Relaxed structures: TiNi4Cu3

In TiNi4Cu3, one Ti atom in 4 was replaced by V or Ta. All runs used one cell of 32 atoms, in which the atoms and the lattice relaxed.

TiNi4Cu3 (Fmmm), relaxed in r2SCAN:
{"group": "Fmmm", "cell": {"a": 5.17, "b": 5.173, "c": 13.554}, "sites": [["Cu", "4b", 0, 0, 0.5], ["Cu", "8i", 0, 0, 0.2517], ["Ni", "16j", 0.25, 0.25, 0.1256], ["Ti", "4a", 0, 0, 0]]}

TiNi4Cu3 (Fmmm), relaxed in PBEsol:
{"group": "Fmmm", "cell": {"a": 5.141, "b": 5.144, "c": 13.566}, "sites": [["Cu", "4b", 0, 0, 0.5], ["Cu", "8i", 0, 0, 0.2517], ["Ni", "16j", 0.25, 0.25, 0.1254], ["Ti", "4a", 0, 0, 0]]}

TiNi4Cu3 (Fmmm), relaxed in r2SCAN+SOC:
{"group": "Fmmm", "cell": {"a": 5.175, "b": 5.177, "c": 13.532}, "sites": [["Cu", "4b", 0, 0, 0.5], ["Cu", "8i", 0, 0, 0.2516], ["Ni", "16j", 0.25, 0.25, 0.1257], ["Ti", "4a", 0, 0, 0]]}

TiNi4Cu3 (started in Fmmm), relaxed in HSE06:
{"group": "C2/m", "cell": {"a": 5.226, "b": 5.228, "c": 7.226, "beta": 111.17}, "sites": [["Cu", "2b", 0, 0.5, 0], ["Cu", "4i", 0.2474, 0.5, 0.4949], ["Ni", "8j", 0.1265, 0.2499, 0.7528], ["Ti", "2a", 0, 0, 0]]}

TiNi4Cu3 (Fmmm), relaxed in HSE12s:
{"group": "Fmmm", "cell": {"a": 5.251, "b": 5.253, "c": 13.335}, "sites": [["Cu", "4b", 0, 0, 0.5], ["Cu", "8i", 0, 0, 0.2526], ["Ni", "16j", 0.25, 0.25, 0.1228], ["Ti", "4a", 0, 0, 0]]}

V substituting for Ti in TiNi4Cu3 (Fmmm), 1 in 4, relaxed in r2SCAN:
{"group": "C2/m", "cell": {"a": 10.301, "b": 10.295, "c": 7.266, "beta": 110.75}, "sites": [["Cu", "4g", 0, 0.2487, 0], ["Cu", "4i", 0.1261, 0, 0.5065], ["Cu", "4i", 0.1265, 0.5, 0.5041], ["Cu", "4i", 0.2488, 0, 0.0004], ["Cu", "8j", 0.1244, 0.2495, 0.4976], ["Ni", "8j", 0.0612, 0.1233, 0.7526], ["Ni", "8j", 0.0623, 0.3747, 0.749], ["Ni", "8j", 0.1851, 0.1233, 0.2481], ["Ni", "8j", 0.1876, 0.3746, 0.2504], ["Ti", "2b", 0, 0.5, 0], ["Ti", "4e", 0.25, 0.25, 0], ["V", "2a", 0, 0, 0]]}

V substituting for Ti in TiNi4Cu3 (Fmmm), 1 in 4, relaxed in PBEsol:
{"group": "C2/m", "cell": {"a": 10.242, "b": 10.238, "c": 7.269, "beta": 110.62}, "sites": [["Cu", "4g", 0, 0.2485, 0], ["Cu", "4i", 0.1262, 0, 0.5064], ["Cu", "4i", 0.1264, 0.5, 0.5041], ["Cu", "4i", 0.2486, 0, 0.0004], ["Cu", "8j", 0.1243, 0.2496, 0.4974], ["Ni", "8j", 0.0613, 0.1234, 0.7528], ["Ni", "8j", 0.0624, 0.3747, 0.7495], ["Ni", "8j", 0.1852, 0.1234, 0.2479], ["Ni", "8j", 0.1875, 0.3747, 0.2499], ["Ti", "2b", 0, 0.5, 0], ["Ti", "4e", 0.25, 0.25, 0], ["V", "2a", 0, 0, 0]]}

V substituting for Ti in TiNi4Cu3 (Fmmm), 1 in 4, relaxed in r2SCAN+SOC:
{"group": "C2/m", "cell": {"a": 10.306, "b": 10.301, "c": 7.259, "beta": 110.79}, "sites": [["Cu", "4g", 0, 0.2487, 0], ["Cu", "4i", 0.1261, 0, 0.5064], ["Cu", "4i", 0.1265, 0.5, 0.504], ["Cu", "4i", 0.2488, 0, 0.0005], ["Cu", "8j", 0.1244, 0.2495, 0.4977], ["Ni", "8j", 0.0612, 0.1233, 0.7525], ["Ni", "8j", 0.0622, 0.3746, 0.7488], ["Ni", "8j", 0.1851, 0.1233, 0.2483], ["Ni", "8j", 0.1876, 0.3747, 0.2504], ["Ti", "2b", 0, 0.5, 0], ["Ti", "4e", 0.25, 0.25, 0], ["V", "2a", 0, 0, 0]]}

V substituting for Ti in TiNi4Cu3 (Fmmm), 1 in 4, relaxed in HSE06:
{"group": "C2/m", "cell": {"a": 10.384, "b": 10.387, "c": 7.263, "beta": 110.96}, "sites": [["Cu", "4g", 0, 0.2492, 0], ["Cu", "4i", 0.1266, 0, 0.5088], ["Cu", "4i", 0.127, 0.5, 0.5059], ["Cu", "4i", 0.2492, 0, 0.0001], ["Cu", "8j", 0.124, 0.2495, 0.4957], ["Ni", "8j", 0.0619, 0.1232, 0.757], ["Ni", "8j", 0.0635, 0.3746, 0.7533], ["Ni", "8j", 0.1838, 0.123, 0.2435], ["Ni", "8j", 0.1866, 0.3745, 0.2462], ["Ti", "2b", 0, 0.5, 0], ["Ti", "4e", 0.25, 0.25, 0], ["V", "2a", 0, 0, 0]]}

Ta substituting for Ti in TiNi4Cu3 (Fmmm), 1 in 4, relaxed in r2SCAN:
{"group": "C2/m", "cell": {"a": 10.368, "b": 10.363, "c": 7.276, "beta": 110.85}, "sites": [["Cu", "4g", 0, 0.2517, 0], ["Cu", "4i", 0.1255, 0.5, 0.5031], ["Cu", "4i", 0.1261, 0, 0.5031], ["Cu", "4i", 0.2482, 0.5, 0.9998], ["Cu", "8j", 0.1238, 0.2503, 0.495], ["Ni", "8j", 0.0622, 0.3751, 0.7487], ["Ni", "8j", 0.0632, 0.1259, 0.7477], ["Ni", "8j", 0.188, 0.3752, 0.2514], ["Ni", "8j", 0.1892, 0.126, 0.2522], ["Ta", "2a", 0, 0, 0], ["Ti", "2b", 0, 0.5, 0], ["Ti", "4e", 0.25, 0.25, 0]]}

Ta substituting for Ti in TiNi4Cu3 (Fmmm), 1 in 4, relaxed in PBEsol:
{"group": "C2/m", "cell": {"a": 10.31, "b": 10.306, "c": 7.278, "beta": 110.73}, "sites": [["Cu", "4g", 0, 0.2517, 0], ["Cu", "4i", 0.1255, 0.5, 0.5031], ["Cu", "4i", 0.1261, 0, 0.5031], ["Cu", "4i", 0.2482, 0.5, 0.9998], ["Cu", "8j", 0.1237, 0.2503, 0.4949], ["Ni", "8j", 0.0623, 0.3751, 0.7491], ["Ni", "8j", 0.0634, 0.126, 0.7481], ["Ni", "8j", 0.1879, 0.3752, 0.2509], ["Ni", "8j", 0.1893, 0.1261, 0.2519], ["Ta", "2a", 0, 0, 0], ["Ti", "2b", 0, 0.5, 0], ["Ti", "4e", 0.25, 0.25, 0]]}

Ta substituting for Ti in TiNi4Cu3 (Fmmm), 1 in 4, relaxed in r2SCAN+SOC:
{"group": "C2/m", "cell": {"a": 10.373, "b": 10.368, "c": 7.269, "beta": 110.9}, "sites": [["Cu", "4g", 0, 0.2517, 0], ["Cu", "4i", 0.1254, 0.5, 0.503], ["Cu", "4i", 0.1261, 0, 0.503], ["Cu", "4i", 0.2483, 0.5, 0.9996], ["Cu", "8j", 0.1238, 0.2503, 0.4952], ["Ni", "8j", 0.0622, 0.375, 0.7485], ["Ni", "8j", 0.0632, 0.1259, 0.7477], ["Ni", "8j", 0.188, 0.3752, 0.2514], ["Ni", "8j", 0.1892, 0.126, 0.2524], ["Ta", "2a", 0, 0, 0], ["Ti", "2b", 0, 0.5, 0], ["Ti", "4e", 0.25, 0.25, 0]]}

Ta substituting for Ti in TiNi4Cu3 (Fmmm), 1 in 4, relaxed in HSE06:
{"group": "C2/m", "cell": {"a": 10.448, "b": 10.451, "c": 7.279, "beta": 111.05}, "sites": [["Cu", "4g", 0, 0.2514, 0], ["Cu", "4i", 0.1258, 0.5, 0.5049], ["Cu", "4i", 0.1268, 0, 0.5055], ["Cu", "4i", 0.2486, 0.5, 0], ["Cu", "8j", 0.1233, 0.2504, 0.4931], ["Ni", "8j", 0.0634, 0.375, 0.7533], ["Ni", "8j", 0.064, 0.1259, 0.7518], ["Ni", "8j", 0.1869, 0.3751, 0.2468], ["Ni", "8j", 0.1882, 0.1258, 0.248], ["Ta", "2a", 0, 0, 0], ["Ti", "2b", 0, 0.5, 0], ["Ti", "4e", 0.25, 0.25, 0]]}

Ta substituting for Ti in TiNi4Cu3 (Fmmm), 1 in 4, relaxed in HSE12s:
{"group": "C2/m", "cell": {"a": 10.479, "b": 10.479, "c": 7.234, "beta": 111.26}, "sites": [["Cu", "4g", 0, 0.2513, 0], ["Cu", "4i", 0.1258, 0.5, 0.5049], ["Cu", "4i", 0.1268, 0, 0.5056], ["Cu", "4i", 0.2487, 0.5, 0.9999], ["Cu", "8j", 0.1233, 0.2505, 0.493], ["Ni", "8j", 0.0638, 0.375, 0.7548], ["Ni", "8j", 0.0642, 0.1259, 0.7532], ["Ni", "8j", 0.1865, 0.3751, 0.2452], ["Ni", "8j", 0.1878, 0.1258, 0.2468], ["Ta", "2a", 0, 0, 0], ["Ti", "2b", 0, 0.5, 0], ["Ti", "4e", 0.25, 0.25, 0]]}
